Relaxed structures: VO2

In VO2, one V atom in 8 was replaced by Mn, Sn or Pb. All runs used one cell of 24 atoms, in which the atoms and the lattice relaxed.

VO2 (Pnma), spin-polarized, relaxed in PBEsol:
{"group": "Pnma", "cell": {"a": 9.261, "b": 2.811, "c": 4.801}, "sites": [["O", "4c", 0.022, 0.75, 0.2128], ["O", "4c", 0.2315, 0.75, 0.8701], ["V", "4c", 0.137, 0.25, 0.0841]]}

VO2 (Pnma), spin-polarized, relaxed in HISS:
{"group": "Pnma", "cell": {"a": 9.368, "b": 2.849, "c": 4.788}, "sites": [["O", "4c", 0.0363, 0.75, 0.1959], ["O", "4c", 0.2271, 0.75, 0.8272], ["V", "4c", 0.1379, 0.25, 0.0365]]}

Mn substituting for V in VO2 (Pnma), 1 in 8, spin-polarized, relaxed in PBEsol:
24
Lattice="0.0007 2.823 4.8044 0.0007 -2.823 4.8044 9.2346 0 0.0016" pbc="T T T"
O 4.831 -0.698 1.381
O 2.505 0.706 1.769
V 5.861 0.706 1.996
V 3.312 -0.677 2.792
O 6.76 -0.709 3.035
O 4.418 0.706 3.423
O 9.046 -2.117 3.798
O 9.039 0.706 3.804
O 2.172 -0.667 4.192
O 2.172 2.079 4.192
V 7.953 -0.697 4.417
V 7.953 2.108 4.417
Mn 1.267 -2.117 5.084
V 1.214 0.706 5.253
O 7.111 -2.117 5.443
O 7.107 0.706 5.444
O 0.249 -0.717 5.826
O 0.249 2.128 5.826
O 4.831 -0.714 6.186
O 2.444 0.706 6.593
V 5.877 0.706 6.837
V 3.313 -0.734 7.596
O 6.761 -0.703 7.839
O 4.388 0.706 8.184

Mn substituting for V in VO2 (Pnma), 1 in 8, spin-polarized, relaxed in r2SCAN:
24
Lattice="0.0132 2.8498 4.8009 0.0132 -2.8498 4.8009 9.2361 0 0.0255" pbc="T T T"
O 4.829 -0.69 1.385
O 2.506 0.712 1.828
V 5.875 0.712 1.953
V 3.326 -0.661 2.858
O 6.794 -0.72 2.979
O 4.454 0.712 3.457
O 9.076 -2.137 3.814
O 9.069 0.712 3.821
O 2.19 -0.663 4.248
O 2.19 2.088 4.248
V 7.969 -0.693 4.369
V 7.969 2.118 4.369
Mn 1.276 -2.137 5.116
O 7.12 -2.137 5.39
V 1.221 0.712 5.367
O 7.084 0.712 5.377
O 0.245 -0.703 5.844
O 0.245 2.128 5.844
O 4.842 -0.735 6.186
O 2.435 0.712 6.653
V 5.877 0.712 6.801
V 3.339 -0.764 7.659
O 6.807 -0.705 7.78
O 4.414 0.712 8.181

Mn substituting for V in VO2 (Pnma), 1 in 8, spin-polarized, relaxed in HSE06:
24
Lattice="-0.0105 2.8847 4.7915 -0.0105 -2.8847 4.7915 9.2355 0 -0.02" pbc="T T T"
O 4.901 -0.714 1.423
O 2.559 0.721 1.586
V 5.851 0.721 2.153
V 3.288 -0.7 2.655
O 6.745 -0.714 3.144
O 4.305 0.721 3.354
O 8.974 -2.164 3.815
O 8.941 0.721 3.833
O 2.094 -0.731 4.003
O 2.094 2.174 4.003
V 7.954 -0.722 4.551
V 7.954 2.165 4.551
Mn 1.228 -2.164 5.005
V 1.291 0.721 5.065
O 7.117 -2.164 5.529
O 7.1 0.721 5.54
O 0.321 -0.76 5.765
O 0.321 2.202 5.765
O 4.89 -0.728 6.214
O 2.493 0.721 6.365
V 5.844 0.721 6.946
V 3.277 -0.743 7.447
O 6.735 -0.728 7.935
O 4.296 0.721 8.109

Mn substituting for V in VO2 (Pnma), 1 in 8, spin-polarized, relaxed in HISS:
24
Lattice="-0.0187 2.9216 4.7261 -0.0187 -2.9216 4.7261 9.1442 0 -0.0357" pbc="T T T"
O 4.898 -0.732 1.407
O 2.528 0.73 1.513
V 5.783 0.73 2.175
V 3.227 -0.725 2.534
O 6.675 -0.72 3.175
O 4.231 0.73 3.258
O 8.852 -2.191 3.75
O 8.888 0.73 3.777
O 2.067 -0.76 3.901
O 2.067 2.221 3.901
V 7.846 -0.739 4.556
V 7.846 2.2 4.556
V 1.22 0.73 4.842
Mn 1.188 -2.191 4.878
O 7.063 -2.191 5.505
O 7.101 0.73 5.533
O 0.306 -0.787 5.667
O 0.306 2.248 5.667
O 4.879 -0.728 6.133
O 2.459 0.73 6.226
V 5.765 0.73 6.905
V 3.208 -0.736 7.26
O 6.656 -0.741 7.901
O 4.224 0.73 7.977

Sn substituting for V in VO2 (Pnma), 1 in 8, spin-polarized, relaxed in PBEsol:
24
Lattice="0.0048 2.8817 4.8452 0.0048 -2.8817 4.8452 9.3698 0 0.0092" pbc="T T T"
O 4.938 -0.721 1.431
O 2.648 0.72 1.775
V 5.998 0.72 2.049
V 3.449 -0.692 2.782
O 6.832 -0.724 3.092
O 4.507 0.72 3.432
O 9.051 -2.161 3.833
O 9.098 0.72 3.862
O 2.231 -0.581 4.166
O 2.231 2.022 4.166
V 8.018 -0.682 4.474
V 8.018 2.123 4.474
Sn 1.341 -2.161 5.087
V 1.239 0.72 5.312
O 7.218 -2.161 5.527
O 7.176 0.72 5.509
O 0.213 -0.645 5.882
O 0.213 2.086 5.882
O 4.942 -0.72 6.277
O 2.496 0.72 6.64
V 5.963 0.72 6.913
V 3.454 -0.749 7.627
O 6.837 -0.717 7.937
O 4.445 0.72 8.264

Sn substituting for V in VO2 (Pnma), 1 in 8, spin-polarized, relaxed in r2SCAN:
24
Lattice="0.0184 2.9064 4.8343 0.0184 -2.9064 4.8343 9.403 0 0.0354" pbc="T T T"
O 4.953 -0.708 1.441
O 2.636 0.727 1.809
V 6.029 0.727 2.016
V 3.488 -0.651 2.822
O 6.887 -0.735 3.051
O 4.572 0.727 3.48
O 9.12 -2.18 3.847
O 9.14 0.727 3.867
O 2.237 -0.583 4.214
O 2.237 2.036 4.214
V 8.058 -0.678 4.434
V 8.058 2.131 4.434
Sn 1.363 -2.18 5.066
V 1.263 0.727 5.42
O 7.263 -2.18 5.486
O 7.193 0.727 5.455
O 0.249 -0.646 5.882
O 0.249 2.099 5.882
O 4.972 -0.746 6.275
O 2.467 0.727 6.676
V 5.993 0.727 6.888
V 3.506 -0.803 7.656
O 6.905 -0.718 7.885
O 4.442 0.727 8.248

Pb substituting for V in VO2 (Pnma), 1 in 8, spin-polarized, relaxed in PBEsol:
24
Lattice="0.5327 2.8527 4.9397 0.5327 -2.8527 4.9397 10.165 0 1.0449" pbc="T T T"
O 5.871 -0.723 2.306
O 3.729 0.713 2.278
V 4.126 -0.791 3.277
V 6.713 0.713 3.322
O 7.729 -0.717 4.057
O 5.26 0.713 4.274
O 2.726 -0.526 4.363
O 10.202 0.713 4.418
O 2.726 1.952 4.363
V 1.242 0.713 4.629
V 9.082 -0.85 5.347
V 9.082 2.276 5.347
Pb 2.176 -2.14 6.038
O 8.417 0.713 6.383
O 8.393 -2.14 6.467
O 10.66 -0.573 6.576
O 10.66 1.999 6.576
O 6.404 -0.703 7.245
O 3.986 0.713 7.216
V 7.338 0.713 7.855
V 4.659 -0.635 8.216
O 8.262 -0.709 8.997
O 5.627 0.713 9.124
O 10.556 0.713 9.448

Pb substituting for V in VO2 (Pnma), 1 in 8, spin-polarized, relaxed in r2SCAN:
24
Lattice="0.5197 2.903 5.0601 0.5197 -2.903 5.0601 10.2638 0 1.033" pbc="T T T"
O 3.824 0.726 2.446
O 5.904 -0.79 2.626
V 4.096 -0.872 3.316
V 6.628 0.726 3.595
O 7.88 -0.758 4.055
O 2.667 -0.515 4.362
O 2.667 1.967 4.362
O 4.692 -2.177 4.473
O 10.302 0.726 4.475
O 5.366 0.726 4.636
V 1.213 0.726 4.7
V 9.179 -0.892 5.352
V 9.179 2.344 5.352
Pb 2.303 -2.177 6.013
O 8.5 -2.177 6.45
O 8.452 0.726 6.369
O 10.767 -0.571 6.634
O 10.767 2.023 6.634
O 3.978 0.726 7.312
O 6.424 -0.662 7.686
V 7.673 0.726 7.927
V 4.616 -0.58 8.376
O 8.399 -0.694 9.115
O 10.691 0.726 9.636

Pb substituting for V in VO2 (Pnma), 1 in 8, spin-polarized, relaxed in HSE06:
24
Lattice="0.4836 2.9425 5.0987 0.4836 -2.9425 5.0987 10.2441 0 0.9689" pbc="T T T"
O 3.844 0.736 2.412
O 5.864 -0.833 2.712
V 4.051 -0.906 3.222
V 6.598 0.736 3.673
O 7.838 -0.747 4.143
O 2.614 -0.513 4.243
O 2.614 1.985 4.243
O 4.518 -2.207 4.434
O 10.273 0.736 4.385
V 1.201 0.736 4.598
O 5.395 0.736 4.724
V 9.147 -0.888 5.419
V 9.147 2.359 5.419
Pb 2.332 -2.207 5.873
O 8.503 -2.207 6.487
O 10.729 -0.535 6.51
O 10.729 2.007 6.51
O 8.391 0.736 6.558
O 3.914 0.736 7.26
O 6.348 -0.638 7.811
V 7.617 0.736 8.057
V 4.535 -0.565 8.32
O 8.322 -0.725 9.242
O 10.499 0.736 9.677
